Hexagonal TaWMoN3 from first principles

TaWMoN3 was derived from TaNbMoN3 (P-6; itself made from TaN by substitution) by replacing Nb by W.

The geometry is from PBEsol (VASP, 520 eV cutoff) under symmetry constraints. Single-point runs followed with r2SCAN (VASP) and PBE (Quantum ESPRESSO). Values from the machine-learned potential SevenNet-0 follow a separate relaxation.

Computing times, on virtual CPUs of a shared server
Method | k-points | One run
PBEsol (VASP) | 8×8×12 | not given
PBE (Quantum ESPRESSO) | 8×8×12 | 1.9 min on 6 CPUs
r2SCAN (VASP) | 8×8×12 | not given
SevenNet-0 | n/a | under 1 s on 1 CPU
One run is the wall time to compute the 6-atom cell from scratch, at fixed geometry with those k-points, plus any analysis of its bands, orbitals and charges, which differs between methods.

The density of states is a broadened average over interpolated bands, and can be 20% or more from the value at the Fermi level itself. The spins were started parallel, and another order may lie lower.

Property | PBEsol | SevenNet-0 | r2SCAN | PBE
Formation energy (eV/atom) | −0.675 | −0.427 | n/a | n/a
Spin moment per atom (μB) | 0.07 | n/a | 0.18 | 0.00
Volume per atom (Å³) | 10.87 | 10.97 | n/a | n/a
Density of states at E_F (states/eV per atom) | 0.74 | n/a | 0.45 | 0.78

It has no band gap in PBEsol, and the states at the Fermi level are mainly Mo d and W d. With 11×11×16 k-points in place of 8×8×12, PBEsol gives a spin moment per atom of 0.02 μB.

At 0 K, SevenNet-0 finds it unstable, with imaginary vibration at the zone centre (down to 70i cm⁻¹).

data_TaWMoN3
_symmetry_space_group_name_H-M 'P-6'
_symmetry_Int_Tables_number 174
_cell_length_a 5.109
_cell_length_b 5.109
_cell_length_c 2.884
_cell_angle_alpha 90
_cell_angle_beta 90
_cell_angle_gamma 120
loop_
_atom_site_label
_atom_site_fract_x
_atom_site_fract_y
_atom_site_fract_z
N1 0.0034 0.612 0
W1 0.3333 0.6667 0.5
Mo1 0 0 0
Ta1 0.6667 0.3333 0.5